Tetragonal MgLa2Pt4Ga3 from first principles

This crystal was derived from MgLa2Pt4Al3 (P-4m2) by replacing Al by Ga.

VASP relaxed the cell in r2SCAN, with PBE PAW potentials (Mg, Ga_d, La, Pt), a 450 eV cutoff, Gaussian smearing of 0.1 eV. That geometry also served for MVS (VASP). A copy was also relaxed with PBEsol (GPAW) and the machine-learned potential PET-OMat-S.

Computing times, on virtual CPUs of a shared Intel Xeon server
Method | k-points | One run
r2SCAN (VASP) | 8×8×3 | not given
PBEsol (GPAW) | 8×8×3 | 6.5 min on 2 CPUs
MVS (VASP) | 8×8×3 | not given
MS2 (VASP) | 8×8×3 | not given
PET-OMat-S | n/a | under 1 s on 1 CPU
One run is the wall time to compute the 10-atom cell from scratch, at fixed geometry with those k-points, plus any analysis of its bands, orbitals and charges, which differs between methods.

Optical values are for the mean permittivity over polarisations, from direct transitions, broadened by 0.1 eV or more, and lack excitons, local fields and phonons. They have a k-mesh of their own (12×12×4), which can leave them a few per cent off. Free electrons have Gaussian fillings of 0.2 eV here, and an assumed damping of 0.1 eV. In tests on known metals, the reflectance of orange or red light was typically 5 points off, but up to 30 in coloured ones such as copper and gold. In tests on known crystals, the index and extinction at 193 nm were typically 0.1 off, and at times 0.6. MVS is the meta-GGA “made very simple”, a forerunner of SCAN. The density of states is a broadened average over interpolated bands, and can be 20% or more from the value at the Fermi level itself.

Property | r2SCAN | PBEsol | PET-OMat-S | MVS
Formation energy (eV/atom) | −1.057 | −0.932 | −0.960 | n/a
Volume per atom (Å³) | 19.80 | 19.41 | 20.11 | n/a
Reflectance at 589 nm (%) | 52.1 | 50.0 | n/a | 55.7
Refractive index at 589 nm | 2.03 | 2.13 | n/a | 1.84
Extinction coefficient at 193 nm | 1.66 | 1.66 | n/a | 1.67
Bulk modulus (GPa) | n/a | n/a | 101 | n/a
Density of states at E_F (states/eV per atom) | 0.65 | 0.61 | n/a | 0.66

It has no band gap in r2SCAN.

At 0 K, PET-OMat-S finds no imaginary vibration in a supercell of 40 atoms.

The crystal is tetragonal (P-4m2). Its primitive cell in fractional coordinates:
a, b, c = 4.255, 4.255, 10.934 Å; α, β, γ = 90°, 90°, 90°
Mg 0 0 0
Ga 0.5 0.5 0
Ga 0 0.5 0.6254
Ga 0.5 0 0.3746
La 0 0.5 0.2546
La 0.5 0 0.7454
Pt 0.5 0.5 0.5
Pt 0 0 0.5
Pt 0 0.5 0.8568
Pt 0.5 0 0.1432